Relaxed structures: LiPt

One point defect at a time was put into LiPt: Li vacancy; Pt vacancy. The perfect cell has 36 atoms. Its lattice was held, and the atoms relaxed.

LiPt (P-6m2), relaxed in PBE (GPAW):
{"group": "P-6m2", "cell": {"a": 2.759, "c": 4.267}, "sites": [["Li", "1b", 0, 0, 0.5], ["Pt", "1e", "2/3", "1/3", 0]]}

A neutral Li vacancy in LiPt (P-6m2), 36-atom cell, relaxed in PBE (GPAW):
{"group": "P-6m2", "cell": {"a": 8.277, "c": 8.534}, "sites": [["Li", "1b", 0, 0, 0.5], ["Li", "1c", "1/3", "2/3", 0], ["Li", "1d", "1/3", "2/3", 0.5], ["Li", "1e", "2/3", "1/3", 0], ["Li", "1f", "2/3", "1/3", 0.5], ["Li", "6l", 0.0004, 0.322, 0], ["Li", "6m", 0.3332, 0.0024, 0.5], ["Pt", "6n", 0.2199, 0.11, 0.2528], ["Pt", "6n", 0.2222, 0.4443, 0.2507], ["Pt", "6n", 0.5554, 0.1108, 0.2486]]}

A neutral Pt vacancy in LiPt (P-6m2), 36-atom cell, relaxed in PBE (GPAW):
{"group": "P-6m2", "cell": {"a": 8.277, "c": 8.534}, "sites": [["Li", "6n", 0.111, 0.2219, 0.242], ["Li", "6n", 0.111, 0.5555, 0.2493], ["Li", "6n", 0.4446, 0.2223, 0.2498], ["Pt", "1b", 0, 0, 0.5], ["Pt", "1c", "1/3", "2/3", 0], ["Pt", "1d", "1/3", "2/3", 0.5], ["Pt", "1e", "2/3", "1/3", 0], ["Pt", "1f", "2/3", "1/3", 0.5], ["Pt", "6l", 0.3323, 0.0004, 0], ["Pt", "6m", 0.0003, 0.3331, 0.5]]}
